Computed properties of Ba6Bi3N2 (I4/mmm)

This crystal was modelled from Ba6Bi3O2 (I4/mmm) by replacing O by N.

How was it computed?
The DFT code relaxed the cell in r2SCAN, with the DFT code's soft PAW datasets, plane waves to 500 eV, Gaussian smearing of 0.1 eV. A copy was also relaxed with the hybrid HSE06 and PBEsol.

Computing times, on virtual CPUs of a shared AMD EPYC server
Method | k-points | One run
r2SCAN | 6×6×6 | 2 min on 1 CPU
PBEsol | 6×6×6 | 72 s on 1 CPU
r2SCAN+rVV10 | 6×6×6 | 48 s on 2 CPUs
HSE06 | 6×6×6 | 48 s on 16 CPUs
One run is the wall time to compute the 11-atom cell from scratch, at fixed geometry with those k-points, plus any analysis of its bands, orbitals and charges, which differs between methods.

HSE06 tends to make a metal's bands too wide and its moments too large, so a GGA is often nearer to measurement. The density of states is a broadened average over interpolated bands, and can be 20% or more from the value at the Fermi level itself.

Where are the atoms?
data_Ba6Bi3N2
_symmetry_space_group_name_H-M 'I4/mmm'
_symmetry_Int_Tables_number 139
_cell_length_a 5.38
_cell_length_b 5.38
_cell_length_c 28.687
_cell_angle_alpha 90
_cell_angle_beta 90
_cell_angle_gamma 90
loop_
_atom_site_label
_atom_site_fract_x
_atom_site_fract_y
_atom_site_fract_z
N1 0 0 0.3914
Ba1 0 0 0.3045
Ba2 0 0.5 0.0857
Bi1 0 0 0
Bi2 0 0 0.1768

What does the calculation predict?
Property | r2SCAN | HSE06 | PBEsol
Formation energy (eV/atom) | −0.796 | −0.622 | −0.667
Volume per atom (Å³) | 37.75 | 37.58 | 35.91
Bulk modulus (GPa) | 30 | n/a | 31
Density of states within 0.4 eV of E_F (states/eV per atom) | 1.19 | 0.60 | 1.13
Shear modulus (GPa) | 10 | n/a | 10

It has no band gap in r2SCAN, and the states at the Fermi level are mainly Bi p and N p. It has none in HSE06 either. The machine-learned potential MACE-MPA-0 disagrees on the volume per atom, giving 40.93 Å³.

What is known of its stability?
At 0 K, PBEsol finds no imaginary vibration at the zone centre, though the machine-learned potential MACE-MPA-0 finds it unstable, with imaginary vibration in a supercell of 44 atoms (down to 38i cm⁻¹).